Relaxed structures: SrCaN4

The amount of Ba in SrCaN4 was varied, by putting it in place of one Ca atom in cells of 54 and 24 atoms. In each cell the atoms and the lattice relaxed.

SrCaN4 (C2), relaxed in r2SCAN:
{"group": "C2", "cell": {"a": 6.456, "b": 4.045, "c": 6.649, "beta": 103.96}, "sites": [["Ca", "2b", 0, 0.6007, 0.5], ["N", "4c", 0.1987, 0.1757, 0.6839], ["N", "4c", 0.2008, 0.4493, 0.2115], ["Sr", "2a", 0, 0.0084, 0]]}

SrCaN4 (C2), relaxed in HSE12s+SOC:
{"group": "C2", "cell": {"a": 6.473, "b": 4.042, "c": 6.632, "beta": 103.09}, "sites": [["Ca", "2b", 0, 0.5876, 0.5], ["N", "4c", 0.1995, 0.4542, 0.2109], ["N", "4c", 0.1998, 0.1714, 0.6851], ["Sr", "2a", 0, 0.0203, 0]]}

SrCaN4 (C2), relaxed in HSE06:
{"group": "C2", "cell": {"a": 6.477, "b": 4.051, "c": 6.657, "beta": 103.28}, "sites": [["Ca", "2b", 0, 0.5892, 0.5], ["N", "4c", 0.1994, 0.1722, 0.6847], ["N", "4c", 0.1995, 0.4533, 0.2106], ["Sr", "2a", 0, 0.0187, 0]]}

Ba substituting for Ca in SrCaN4 (C2), 11.1% Ba, relaxed in r2SCAN:
54
Lattice="-1.6324 6.1 -6.5085 1.6324 6.1 6.5085 8.138 0 -6.5057" pbc="T T T"
Ca 5.686 4.465 -9.778
N 6.681 2.738 -8.593
N 3.436 4.765 -8.569
N 6.485 6.777 -8.53
N 7.154 1.824 -7.915
N 3.923 3.856 -7.892
N 7.024 5.864 -7.888
N 3.878 7.926 -7.855
N 7.164 9.942 -7.917
N 0.674 5.928 -7.835
Sr 8.121 0.057 -6.529
Sr 4.881 2.07 -6.507
Sr 1.651 4.13 -6.481
Sr 8.112 4.13 -6.532
Sr 4.881 6.129 -6.507
Sr 1.636 8.133 -6.441
N 5.885 7.926 -5.158
N 5.839 3.856 -5.121
N 2.738 5.864 -5.125
N -0.245 4.696 -4.558
N 6.311 0.705 -4.463
N 3.278 6.777 -4.483
N 6.357 8.833 -4.474
N 3.082 2.738 -4.42
N 6.326 4.765 -4.445
Ca 0.812 2.398 -3.254
Ca 7.264 2.435 -3.261
Ca 7.333 6.489 -3.262
Ba 0.812 6.648 -3.254
Ca 4.062 0.389 -3.243
Ca 4.077 4.465 -3.235
Ca 4.131 8.535 -3.244
N 8.319 4.782 -2.054
N 1.819 0.712 -2.038
N 5.038 2.733 -2.03
N 5.084 6.805 -2.042
N 1.94 8.974 -1.997
N 1.87 4.696 -1.95
N 5.552 5.884 -1.365
N 2.344 3.784 -1.281
N 2.406 8.058 -1.302
Sr -0.012 8.133 -0.067
Sr 6.514 4.097 0.002
Sr 3.273 6.157 0.024
N 0.851 1.958 1.303
N 0.951 5.928 1.328
N 0.913 9.884 1.282
N 4.231 3.842 1.412
N 7.475 5.884 1.369
N 4.241 7.924 1.411
N 1.317 2.874 1.998
N 1.438 6.812 2.039
N 4.709 4.782 2.057
Ca 2.445 4.486 3.255

Ba substituting for Ca in SrCaN4 (C2), 11.1% Ba, relaxed in PBEsol:
54
Lattice="-1.6033 6.0515 -6.4505 1.6033 6.0515 6.4505 8.0557 0 -6.4636" pbc="T T T"
Ca 5.638 4.436 -9.707
N 6.612 2.722 -8.532
N 3.406 4.734 -8.501
N 6.421 6.729 -8.475
N 7.087 1.803 -7.857
N 7.096 9.857 -7.859
N 3.894 3.82 -7.829
N 6.959 5.812 -7.837
N 0.68 5.872 -7.77
N 3.849 7.854 -7.791
Sr 8.04 0.053 -6.486
Sr 4.836 2.05 -6.459
Sr 8.029 4.094 -6.493
Sr 4.836 6.076 -6.459
Sr 1.644 4.094 -6.425
Sr 1.627 8.062 -6.386
N 5.778 3.82 -5.09
N 2.713 5.812 -5.081
N 5.823 7.854 -5.127
N -0.227 4.666 -4.518
N 6.25 0.705 -4.435
N 3.06 2.722 -4.387
N 6.266 4.734 -4.418
N 3.251 6.729 -4.444
N 6.298 8.767 -4.449
Ca 4.022 0.393 -3.222
Ca 0.808 2.387 -3.227
Ca 7.184 2.424 -3.245
Ca 4.034 4.436 -3.211
Ca 7.254 6.445 -3.246
Ba 0.808 6.599 -3.227
Ca 4.091 8.475 -3.223
N 8.221 4.749 -2.05
N 1.796 0.712 -2.025
N 4.978 2.716 -2.019
N 5.025 6.757 -2.033
N 1.915 8.906 -1.984
N 1.844 4.666 -1.937
N 5.494 5.831 -1.361
N 2.317 3.748 -1.272
N 2.383 7.987 -1.295
Sr -0.011 8.062 -0.069
Sr 6.439 4.058 -0.009
Sr 3.236 6.104 0.018
N 0.837 1.935 1.291
N 7.385 5.831 1.344
N 0.937 5.872 1.315
N 0.902 9.799 1.268
N 4.179 3.806 1.391
N 4.189 7.855 1.389
N 1.304 2.855 1.98
N 4.658 4.749 2.033
N 1.423 6.763 2.02
Ca 2.411 4.456 3.223

Ba substituting for Ca in SrCaN4 (C2), 11.1% Ba, relaxed in HSE06:
54
Lattice="-1.706 6.096 -6.5662 1.706 6.096 6.5662 8.1126 0 -6.4651" pbc="T T T"
Ca 5.628 4.411 -9.781
N 6.629 2.718 -8.575
N 3.374 4.749 -8.589
N 6.44 6.751 -8.507
N 7.122 1.842 -7.884
N 3.874 3.878 -7.901
N 0.616 5.94 -7.877
N 3.826 7.952 -7.859
N 7.13 9.949 -7.885
N 6.99 5.871 -7.85
Sr 8.102 0.107 -6.49
Sr 4.84 2.122 -6.499
Sr 1.587 4.165 -6.521
Sr 8.092 4.165 -6.477
Sr 4.84 6.176 -6.499
Sr 1.575 8.17 -6.459
N 5.805 3.878 -5.097
N 2.69 5.871 -5.148
N 5.854 7.952 -5.139
N -0.302 4.683 -4.593
N 3.24 6.751 -4.491
N 6.299 0.693 -4.431
N 3.051 2.718 -4.423
N 6.305 4.749 -4.408
N 6.347 8.816 -4.445
Ca 0.783 2.334 -3.266
Ba 0.783 6.607 -3.266
Ca 4.039 0.335 -3.229
Ca 7.278 2.375 -3.199
Ca 4.051 4.411 -3.217
Ca 7.346 6.431 -3.203
Ca 4.107 8.471 -3.233
N 1.815 0.695 -2.026
N 5.039 2.72 -1.986
N 8.342 4.759 -1.977
N 5.087 6.789 -2
N 1.93 8.94 -1.997
N 1.869 4.683 -1.939
N 2.361 3.81 -1.258
N 5.575 5.911 -1.309
N 2.41 8.06 -1.29
Sr -0.008 8.17 -0.073
Sr 6.546 4.151 0.067
Sr 3.284 6.203 0.058
N 0.863 1.964 1.323
N 0.951 5.94 1.344
N 0.912 9.906 1.292
N 7.516 5.911 1.444
N 4.256 3.853 1.454
N 4.264 7.938 1.453
N 1.343 2.844 2.031
N 4.749 4.759 2.112
N 1.458 6.791 2.06
Ca 2.489 4.422 3.3

Ba substituting for Ca in SrCaN4 (C2), 25% Ba, relaxed in r2SCAN:
24
Lattice="6.5986 4.1181 0.0202 -6.5986 4.1181 -0.0202 -1.6275 4.1181 6.5577" pbc="T T T"
Sr 0 0.098 0
Sr 3.275 2.129 0.013
Sr 0 4.113 0
N -2.207 3.895 1.341
N 0.959 5.917 1.298
N 0.906 1.945 1.356
N 4.265 3.924 1.383
N 1.377 2.868 2.038
N -1.666 4.79 1.997
N 1.433 6.821 1.965
N 4.746 4.833 2.072
Ca -0.851 2.401 3.284
Ca 2.486 4.481 3.289
Ba -4.113 4.656 3.269
Ca -0.776 6.519 3.274
N 0.225 4.833 4.505
N -3.005 6.986 4.52
N 3.538 6.821 4.613
N 0.039 8.908 4.561
N -2.533 6.063 5.201
N -5.892 8.042 5.174
N 0.579 8.013 5.216
N -2.587 10.035 5.26
Sr -4.903 6.247 6.545

Ba substituting for Ca in SrCaN4 (C2), 25% Ba, relaxed in PBEsol:
24
Lattice="6.5231 4.0816 0.0131 -6.5231 4.0816 -0.0131 -1.6157 4.0816 6.4995" pbc="T T T"
Sr 0 0.092 0
Sr 3.238 2.105 0.011
Sr 0 4.074 0
N 0.89 1.922 1.342
N -2.188 3.853 1.331
N 0.949 5.858 1.284
N 4.213 3.884 1.365
N 1.425 6.768 1.946
N 1.363 2.847 2.02
N -1.647 4.751 1.984
N 4.695 4.795 2.05
Ba -4.069 4.617 3.243
Ca -0.768 6.47 3.241
Ca -0.848 2.388 3.258
Ca 2.454 4.451 3.256
N 0.212 4.795 4.463
N -2.979 6.929 4.48
N 0.031 8.833 4.516
N 3.482 6.768 4.567
N -5.828 7.965 5.134
N -2.506 6.003 5.157
N 0.572 7.935 5.168
N -2.565 9.939 5.216
Sr -4.854 6.186 6.488

Ba substituting for Ca in SrCaN4 (C2), 25% Ba, relaxed in HSE12s+SOC:
24
Lattice="6.6079 4.1195 0.0693 -6.6079 4.1195 -0.0693 -1.5809 4.1195 6.5563" pbc="T T T"
Sr 0 0.167 0
Sr 3.276 2.182 0.043
Sr 0 4.138 0
N -2.205 3.915 1.321
N 0.968 5.944 1.305
N 0.915 1.954 1.37
N 4.273 3.949 1.411
N 1.391 2.847 2.049
N -1.662 4.775 1.976
N 1.442 6.813 1.969
N 4.757 4.818 2.107
Ba -4.094 4.63 3.243
Ca -0.828 2.342 3.287
Ca 2.513 4.409 3.313
Ca -0.753 6.461 3.269
N 0.27 4.818 4.518
N -2.972 6.966 4.507
N 0.081 8.895 4.581
N 3.585 6.813 4.657
N -5.854 8.068 5.146
N -2.496 6.073 5.186
N 0.624 8.035 5.236
N -2.549 10.064 5.251
Sr -4.857 6.302 6.514

Ba substituting for Ca in SrCaN4 (C2), 25% Ba, relaxed in HSE06:
24
Lattice="6.6108 4.1245 0.054 -6.6108 4.1245 -0.054 -1.5969 4.1245 6.5789" pbc="T T T"
Sr 0 0.155 0
Sr 3.277 2.177 0.032
Sr 0 4.139 0
N -2.207 3.916 1.332
N 0.96 5.948 1.305
N 0.915 1.952 1.369
N 4.273 3.949 1.404
N -1.662 4.786 1.991
N 1.436 6.824 1.976
N 1.394 2.853 2.054
N 4.757 4.829 2.102
Ca -0.835 2.356 3.295
Ca 2.507 4.425 3.316
Ba -4.104 4.639 3.262
Ca -0.762 6.48 3.283
N 0.257 4.829 4.531
N -2.991 6.978 4.524
N 0.065 8.911 4.588
N 3.578 6.824 4.657
N -2.512 6.077 5.21
N 0.61 8.041 5.247
N -5.87 8.073 5.175
N -2.557 10.073 5.274
Sr -4.874 6.301 6.547
